Relaxed structures: SrTiO3

Hydrostatic pressure was applied to SrTiO3. The atoms and the lattice relaxed at each pressure.

SrTiO3 (P4mm), at 5 GPa, relaxed in PBEsol (VASP) (doubtful):
{"group": "P4mm", "cell": {"a": 3.863, "c": 3.862}, "sites": [["O", "1b", 0.5, 0.5, 0.0375], ["O", "2c", 0, 0.5, 0.5371], ["Sr", "1a", 0, 0, 0.0391], ["Ti", "1b", 0.5, 0.5, 0.5395]]}

SrTiO3 (P4mm), at 10 GPa, relaxed in PBEsol (VASP) (doubtful):
{"group": "P4mm", "cell": {"a": 3.833, "c": 3.833}, "sites": [["O", "1b", 0.5, 0.5, 0.0379], ["O", "2c", 0, 0.5, 0.5379], ["Sr", "1a", 0, 0, 0.0382], ["Ti", "1b", 0.5, 0.5, 0.5383]]}

SrTiO3 (started in P4mm), at 15 GPa, relaxed in PBEsol (VASP):
{"group": "Pm-3m", "cell": {"a": 3.807}, "sites": [["O", "3c", 0, 0.5, 0.5], ["Sr", "1a", 0, 0, 0], ["Ti", "1b", 0.5, 0.5, 0.5]]}

SrTiO3 (started in P4mm), at 20 GPa, relaxed in PBEsol (VASP):
{"group": "Pm-3m", "cell": {"a": 3.782}, "sites": [["O", "3c", 0, 0.5, 0.5], ["Sr", "1a", 0, 0, 0], ["Ti", "1b", 0.5, 0.5, 0.5]]}
